Relaxed structures: Cd2SnMgO4

Biaxial strain was applied to Cd2SnMgO4 in the (001) plane. Positive strain is tensile. Indices refer to the conventional cell of the ordered crystal (Pmm2). The atoms and the rest of the lattice relaxed, so that the only stress is the imposed one.

Cd2SnMgO4 (Pmm2), relaxed in PBE (Quantum ESPRESSO):
{"group": "Pmm2", "cell": {"a": 3.578, "b": 7.468, "c": 4.911}, "sites": [["Cd", "2h", 0.5, 0.2763, 0.7059], ["Mg", "1b", 0, 0.5, 0.2127], ["O", "1c", 0.5, 0, 0.8728], ["O", "1d", 0.5, 0.5, 0.4163], ["O", "2g", 0, 0.2854, 0.9787], ["Sn", "1a", 0, 0, 0.129]]}

Cd2SnMgO4 (Pmm2), -1.6% biaxial strain in the (001) plane, relaxed in PBE (Quantum ESPRESSO):
{"group": "Pmm2", "cell": {"a": 3.52, "b": 7.349, "c": 5.037}, "sites": [["Cd", "2h", 0.5, 0.2772, 0.7055], ["Mg", "1b", 0, 0.5, 0.2135], ["O", "1c", 0.5, 0, 0.8725], ["O", "1d", 0.5, 0.5, 0.4181], ["O", "2g", 0, 0.287, 0.9788], ["Sn", "1a", 0, 0, 0.1272]]}

Cd2SnMgO4 (Pmm2), -0.8% biaxial strain in the (001) plane, relaxed in PBE (Quantum ESPRESSO):
{"group": "Pmm2", "cell": {"a": 3.549, "b": 7.409, "c": 4.974}, "sites": [["Cd", "2h", 0.5, 0.2767, 0.7056], ["Mg", "1b", 0, 0.5, 0.2131], ["O", "1c", 0.5, 0, 0.8727], ["O", "1d", 0.5, 0.5, 0.4172], ["O", "2g", 0, 0.2862, 0.9788], ["Sn", "1a", 0, 0, 0.1282]]}

Cd2SnMgO4 (Pmm2), +0.8% biaxial strain in the (001) plane, relaxed in PBE (Quantum ESPRESSO):
{"group": "Pmm2", "cell": {"a": 3.606, "b": 7.529, "c": 4.847}, "sites": [["Cd", "2h", 0.5, 0.2759, 0.7061], ["Mg", "1b", 0, 0.5, 0.2125], ["O", "1c", 0.5, 0, 0.8726], ["O", "1d", 0.5, 0.5, 0.4154], ["O", "2g", 0, 0.2847, 0.9787], ["Sn", "1a", 0, 0, 0.1298]]}

Cd2SnMgO4 (Pmm2), +1.6% biaxial strain in the (001) plane, relaxed in PBE (Quantum ESPRESSO):
{"group": "Pmm2", "cell": {"a": 3.635, "b": 7.588, "c": 4.782}, "sites": [["Cd", "2h", 0.5, 0.2756, 0.7065], ["Mg", "1b", 0, 0.5, 0.2123], ["O", "1c", 0.5, 0, 0.8723], ["O", "1d", 0.5, 0.5, 0.4144], ["O", "2g", 0, 0.284, 0.9787], ["Sn", "1a", 0, 0, 0.1306]]}

Cd2SnMgO4 (Pmm2), +1.6% biaxial strain in the (001) plane, other dimensions held, relaxed in PBE (Quantum ESPRESSO):
{"group": "Pmm2", "cell": {"a": 3.635, "b": 7.588, "c": 4.911}, "sites": [["Cd", "2h", 0.5, 0.2787, 0.7117], ["Mg", "1b", 0, 0.5, 0.2137], ["O", "1c", 0.5, 0, 0.8678], ["O", "1d", 0.5, 0.5, 0.4174], ["O", "2g", 0, 0.2862, 0.9779], ["Sn", "1a", 0, 0, 0.1219]]}
